Relaxed structures: Sc2NiGa2

In Sc2NiGa2, every Ni atom was replaced by Co, Cu or Pd. Each began in the structure of Sc2NiGa2, and the atoms and the lattice relaxed within its symmetry.

Sc2NiGa2 (Amm2), relaxed in r2SCAN (VASP):
{"group": "Amm2", "cell": {"a": 3.227, "b": 4.159, "c": 12.743}, "sites": [["Ga", "2b", 0.5, 0, 0.1754], ["Ga", "2b", 0.5, 0, 0.3829], ["Ni", "2b", 0.5, 0, 0.5784], ["Sc", "2a", 0, 0, 0.7495], ["Sc", "2a", 0, 0, 0.9988]]}

Sc2NiGa2 (Amm2), relaxed in PBEsol (VASP):
{"group": "Amm2", "cell": {"a": 3.185, "b": 4.134, "c": 12.671}, "sites": [["Ga", "2b", 0.5, 0, 0.1759], ["Ga", "2b", 0.5, 0, 0.3827], ["Ni", "2b", 0.5, 0, 0.5778], ["Sc", "2a", 0, 0, 0.75], ["Sc", "2a", 0, 0, 0.9986]]}

Sc2CoGa2 (Amm2), relaxed in PBEsol (VASP):
{"group": "Amm2", "cell": {"a": 3.201, "b": 4.12, "c": 12.621}, "sites": [["Co", "2b", 0.5, 0, 0.5779], ["Ga", "2b", 0.5, 0, 0.1769], ["Ga", "2b", 0.5, 0, 0.384], ["Sc", "2a", 0, 0, 0.0012], ["Sc", "2a", 0, 0, 0.7449]]}

Sc2CuGa2 (Amm2), relaxed in PBEsol (VASP):
{"group": "Amm2", "cell": {"a": 3.137, "b": 4.134, "c": 13.053}, "sites": [["Cu", "2b", 0.5, 0, 0.5761], ["Ga", "2b", 0.5, 0, 0.1744], ["Ga", "2b", 0.5, 0, 0.3808], ["Sc", "2a", 0, 0, 0.7598], ["Sc", "2a", 0, 0, 0.9939]]}

Sc2PdGa2 (Amm2), relaxed in PBEsol (VASP):
{"group": "Amm2", "cell": {"a": 3.146, "b": 4.256, "c": 13.138}, "sites": [["Ga", "2b", 0.5, 0, 0.1794], ["Ga", "2b", 0.5, 0, 0.3778], ["Pd", "2b", 0.5, 0, 0.5749], ["Sc", "2a", 0, 0, 0.7568], ["Sc", "2a", 0, 0, 0.996]]}

Sc2PdGa2 (Amm2), held on the lattice of Sc2NiGa2, relaxed in r2SCAN (VASP):
{"group": "Amm2", "cell": {"a": 3.226, "b": 4.16, "c": 12.744}, "sites": [["Ga", "2b", 0.5, 0, 0.1808], ["Ga", "2b", 0.5, 0, 0.3769], ["Pd", "2b", 0.5, 0, 0.5743], ["Sc", "2a", 0, 0, 0.7565], ["Sc", "2a", 0, 0, 0.9965]]}

Sc2PdGa2 (Amm2), held on the lattice of Sc2NiGa2, relaxed in PBEsol (VASP):
{"group": "Amm2", "cell": {"a": 3.185, "b": 4.134, "c": 12.671}, "sites": [["Ga", "2b", 0.5, 0, 0.1809], ["Ga", "2b", 0.5, 0, 0.3769], ["Pd", "2b", 0.5, 0, 0.5741], ["Sc", "2a", 0, 0, 0.757], ["Sc", "2a", 0, 0, 0.996]]}
